Relaxed structures: MoIrCo5Al

Biaxial strain was applied to MoIrCo5Al in the (100) plane. Positive strain is tensile. Indices refer to the conventional cell of the ordered crystal (Amm2). On the hexagonal axes of the simpler crystal in which Co and Ir aren't told apart, (100) is of the type {0001}. The atoms and the rest of the lattice relaxed, so that the only stress is the imposed one.

MoIrCo5Al (Amm2), relaxed in PBEsol (VASP):
{"group": "Amm2", "cell": {"a": 4.078, "b": 5.092, "c": 8.861}, "sites": [["Al", "2a", 0, 0, 0.3341], ["Co", "2b", 0.5, 0, 0.1642], ["Co", "4d", 0, 0.2407, 0.0821], ["Co", "4e", 0.5, 0.2497, 0.421], ["Ir", "2a", 0, 0, 0.8376], ["Mo", "2b", 0.5, 0, 0.6578]]}

MoIrCo5Al (Amm2), relaxed in GAM (VASP):
{"group": "Amm2", "cell": {"a": 4.129, "b": 5.145, "c": 8.923}, "sites": [["Al", "2a", 0, 0, 0.335], ["Co", "2b", 0.5, 0, 0.1648], ["Co", "4d", 0, 0.2428, 0.0825], ["Co", "4e", 0.5, 0.2494, 0.419], ["Ir", "2a", 0, 0, 0.8375], ["Mo", "2b", 0.5, 0, 0.6596]]}

MoIrCo5Al (Amm2), -0.5% biaxial strain in the (100) plane, relaxed in r2SCAN (VASP):
{"group": "Amm2", "cell": {"a": 4.114, "b": 5.078, "c": 8.844}, "sites": [["Al", "2a", 0, 0, 0.3352], ["Co", "2b", 0.5, 0, 0.1648], ["Co", "4d", 0, 0.2394, 0.082], ["Co", "4e", 0.5, 0.2484, 0.9214], ["Ir", "2a", 0, 0, 0.8366], ["Mo", "2b", 0.5, 0, 0.6568]]}

MoIrCo5Al (Amm2), -0.5% biaxial strain in the (100) plane, relaxed in PBEsol (VASP):
{"group": "Amm2", "cell": {"a": 4.091, "b": 5.067, "c": 8.817}, "sites": [["Al", "2a", 0, 0, 0.334], ["Co", "2b", 0.5, 0, 0.1643], ["Co", "4d", 0, 0.241, 0.0822], ["Co", "4e", 0.5, 0.2498, 0.4207], ["Ir", "2a", 0, 0, 0.8377], ["Mo", "2b", 0.5, 0, 0.6581]]}

MoIrCo5Al (Amm2), -0.5% biaxial strain in the (100) plane, relaxed in GAM (VASP):
{"group": "Amm2", "cell": {"a": 4.139, "b": 5.119, "c": 8.877}, "sites": [["Al", "2a", 0, 0, 0.335], ["Co", "2b", 0.5, 0, 0.1649], ["Co", "4d", 0, 0.2429, 0.0826], ["Co", "4e", 0.5, 0.2495, 0.4188], ["Ir", "2a", 0, 0, 0.8375], ["Mo", "2b", 0.5, 0, 0.6597]]}

MoIrCo5Al (Amm2), -1% biaxial strain in the (100) plane, relaxed in r2SCAN (VASP):
{"group": "Amm2", "cell": {"a": 4.128, "b": 5.053, "c": 8.8}, "sites": [["Al", "2a", 0, 0, 0.3351], ["Co", "2b", 0.5, 0, 0.1647], ["Co", "4d", 0, 0.2397, 0.082], ["Co", "4e", 0.5, 0.2483, 0.9211], ["Ir", "2a", 0, 0, 0.8367], ["Mo", "2b", 0.5, 0, 0.6572]]}

MoIrCo5Al (Amm2), -1% biaxial strain in the (100) plane, relaxed in PBEsol (VASP):
{"group": "Amm2", "cell": {"a": 4.105, "b": 5.041, "c": 8.773}, "sites": [["Al", "2a", 0, 0, 0.334], ["Co", "2b", 0.5, 0, 0.1644], ["Co", "4d", 0, 0.2413, 0.0822], ["Co", "4e", 0.5, 0.25, 0.4205], ["Ir", "2a", 0, 0, 0.8378], ["Mo", "2b", 0.5, 0, 0.6584]]}

MoIrCo5Al (Amm2), -1% biaxial strain in the (100) plane, relaxed in GAM (VASP):
{"group": "Amm2", "cell": {"a": 4.15, "b": 5.094, "c": 8.833}, "sites": [["Al", "2a", 0, 0, 0.335], ["Co", "2b", 0.5, 0, 0.165], ["Co", "4d", 0, 0.243, 0.0826], ["Co", "4e", 0.5, 0.2496, 0.4187], ["Ir", "2a", 0, 0, 0.8376], ["Mo", "2b", 0.5, 0, 0.6599]]}

MoIrCo5Al (Amm2), -1.5% biaxial strain in the (100) plane, relaxed in r2SCAN (VASP):
{"group": "Amm2", "cell": {"a": 4.142, "b": 5.027, "c": 8.755}, "sites": [["Al", "2a", 0, 0, 0.335], ["Co", "2b", 0.5, 0, 0.1647], ["Co", "4d", 0, 0.24, 0.082], ["Co", "4e", 0.5, 0.2481, 0.9209], ["Ir", "2a", 0, 0, 0.8369], ["Mo", "2b", 0.5, 0, 0.6576]]}

MoIrCo5Al (Amm2), -1.5% biaxial strain in the (100) plane, relaxed in PBEsol (VASP):
{"group": "Amm2", "cell": {"a": 4.119, "b": 5.016, "c": 8.729}, "sites": [["Al", "2a", 0, 0, 0.334], ["Co", "2b", 0.5, 0, 0.1644], ["Co", "4d", 0, 0.2416, 0.0823], ["Co", "4e", 0.5, 0.2499, 0.9202], ["Ir", "2a", 0, 0, 0.8379], ["Mo", "2b", 0.5, 0, 0.6586]]}

MoIrCo5Al (Amm2), -1.5% biaxial strain in the (100) plane, relaxed in GAM (VASP):
{"group": "Amm2", "cell": {"a": 4.16, "b": 5.068, "c": 8.788}, "sites": [["Al", "2a", 0, 0, 0.335], ["Co", "2b", 0.5, 0, 0.165], ["Co", "4d", 0, 0.2432, 0.0827], ["Co", "4e", 0.5, 0.2497, 0.4185], ["Ir", "2a", 0, 0, 0.8377], ["Mo", "2b", 0.5, 0, 0.66]]}

MoIrCo5Al (Amm2), -1.5% biaxial strain in the (100) plane, other dimensions held, relaxed in r2SCAN (VASP):
{"group": "Amm2", "cell": {"a": 4.1, "b": 5.027, "c": 8.755}, "sites": [["Al", "2a", 0, 0, 0.335], ["Co", "2b", 0.5, 0, 0.1649], ["Co", "4d", 0, 0.2398, 0.0821], ["Co", "4e", 0.5, 0.2488, 0.9209], ["Ir", "2a", 0, 0, 0.8369], ["Mo", "2b", 0.5, 0, 0.6571]]}

MoIrCo5Al (Amm2), -1.5% biaxial strain in the (100) plane, other dimensions held, relaxed in PBEsol (VASP):
{"group": "Amm2", "cell": {"a": 4.078, "b": 5.016, "c": 8.729}, "sites": [["Al", "2a", 0, 0, 0.3341], ["Co", "2b", 0.5, 0, 0.1646], ["Co", "4d", 0, 0.2413, 0.0823], ["Co", "4e", 0.5, 0.2496, 0.4203], ["Ir", "2a", 0, 0, 0.8379], ["Mo", "2b", 0.5, 0, 0.6582]]}

MoIrCo5Al (Amm2), -1.5% biaxial strain in the (100) plane, other dimensions held, relaxed in GAM (VASP):
{"group": "Amm2", "cell": {"a": 4.129, "b": 5.068, "c": 8.788}, "sites": [["Al", "2a", 0, 0, 0.3352], ["Co", "2b", 0.5, 0, 0.1651], ["Co", "4d", 0, 0.2429, 0.0827], ["Co", "4e", 0.5, 0.2495, 0.4186], ["Ir", "2a", 0, 0, 0.8376], ["Mo", "2b", 0.5, 0, 0.6597]]}
